Relaxed structures: CoSi2

In CoSi2, a fraction x of the Si atoms was replaced by Ge. Every composition used one cell of 12 atoms with 8 of these sites, and the atoms and the lattice relaxed.

CoSi2 (Fm-3m), relaxed in SG4 (VASP):
{"group": "Fm-3m", "cell": {"a": 5.306}, "sites": [["Co", "4a", 0, 0, 0], ["Si", "8c", 0.25, 0.25, 0.25]]}

Co2Si3Ge (Pn-3m), relaxed in LDA (GPAW):
{"group": "Pn-3m", "origin": 2, "cell": {"a": 5.346}, "sites": [["Co", "4b", 0, 0, 0], ["Ge", "2a", 0.25, 0.25, 0.25], ["Si", "6d", 0.25, 0.25, 0.75]]}

Co4Si3Ge5 (P-43m), relaxed in PBEsol (VASP):
{"group": "P-43m", "cell": {"a": 5.486}, "sites": [["Co", "4e", 0.2541, 0.2541, 0.2541], ["Ge", "1a", 0, 0, 0], ["Ge", "1b", 0.5, 0.5, 0.5], ["Ge", "3d", 0, 0, 0.5], ["Si", "3c", 0, 0.5, 0.5]]}

Co4Si3Ge5 (P-43m), relaxed in SG4 (VASP):
{"group": "P-43m", "cell": {"a": 5.479}, "sites": [["Co", "4e", 0.254, 0.254, 0.254], ["Ge", "1a", 0, 0, 0], ["Ge", "1b", 0.5, 0.5, 0.5], ["Ge", "3d", 0, 0, 0.5], ["Si", "3c", 0, 0.5, 0.5]]}

Co4Si3Ge5 (P-43m), relaxed in LDA (GPAW):
{"group": "P-43m", "cell": {"a": 5.45}, "sites": [["Co", "4e", 0.254, 0.254, 0.254], ["Ge", "1a", 0, 0, 0], ["Ge", "1b", 0.5, 0.5, 0.5], ["Ge", "3d", 0, 0, 0.5], ["Si", "3c", 0, 0.5, 0.5]]}

Co2SiGe3 (Pn-3m), relaxed in LDA (GPAW):
{"group": "Pn-3m", "origin": 2, "cell": {"a": 5.482}, "sites": [["Co", "4c", 0, 0, 0.5], ["Ge", "6d", 0.25, 0.25, 0.75], ["Si", "2a", 0.25, 0.25, 0.25]]}

CoGe2 (Fm-3m), relaxed in SG4 (VASP):
{"group": "Fm-3m", "cell": {"a": 5.579}, "sites": [["Co", "4a", 0, 0, 0], ["Ge", "8c", 0.25, 0.25, 0.25]]}

CoGe2 (Fm-3m), relaxed in LDA (GPAW):
{"group": "Fm-3m", "cell": {"a": 5.544}, "sites": [["Co", "4a", 0, 0, 0], ["Ge", "8c", 0.25, 0.25, 0.25]]}
